AuSnAs (P3m1)

The starting structure is a calculated one from the Alexandria database (agm001263857).

Method
The geometry is from r2SCAN (our DFT code, 500 eV cutoff) under symmetry constraints. Single-point runs followed with the hybrid HSE06 (our DFT code). Values from PBEsol (our DFT code) and the machine-learned potential SevenNet-0 follow a separate relaxation.

Computing times, on virtual CPUs of a shared AMD EPYC server
Method | k-points | One run
r2SCAN (our DFT code) | 11×11×8 | 45 s on 1 CPU
r2SCAN (VASP) | 11×11×8 | not given
PBEsol (our DFT code) | 11×11×8 | 40 s on 1 CPU
r2SCAN+SOC (our DFT code) | 11×11×8 | 1.8 min on 1 CPU
HSE06 (our DFT code) | 10×10×8 | 65 s on 4 CPUs
SevenNet-0 | n/a | under 1 s on 1 CPU
One run is the wall time to compute the 3-atom cell from scratch, at fixed geometry with those k-points, plus any analysis of its bands, orbitals and charges, which differs between methods.

The Fermi velocity is from interpolated bands, which at times puts it 10 to 20% too low. HSE06 tends to make a metal's bands too wide and its moments too large, so a GGA is often nearer to measurement. The density of states is a broadened average over interpolated bands, and can be 20% or more from the value at the Fermi level itself.

Structure
data_AuSnAs
_symmetry_space_group_name_H-M 'P3m1'
_symmetry_Int_Tables_number 156
_cell_length_a 3.926
_cell_length_b 3.926
_cell_length_c 4.888
_cell_angle_alpha 90
_cell_angle_beta 90
_cell_angle_gamma 120
loop_
_atom_site_label
_atom_site_fract_x
_atom_site_fract_y
_atom_site_fract_z
As1 0.6667 0.3333 0.2917
Sn1 0.3333 0.6667 0.6546
Au1 0 0 0.9963

Stability
At 0 K, PBEsol finds no imaginary vibration at the zone centre.

Properties
Property | r2SCAN | HSE06 | PBEsol | SevenNet-0
Formation energy (eV/atom) | −0.009 | n/a | −0.063 | −0.073
Volume per atom (Å³) | 21.75 | n/a | 21.41 | 23.03
Bulk modulus (GPa) | n/a | n/a | 83 | 61
Density of states at E_F (states/eV per atom) | 0.46 | 0.40 | 0.46 | n/a
Highest phonon at Γ (cm⁻¹) | n/a | n/a | 134 | 107
Mean Fermi velocity (10⁵ m/s) | 9.4 | 10.4 | 9.7 | n/a

It has no band gap in r2SCAN. It has none in HSE06 either.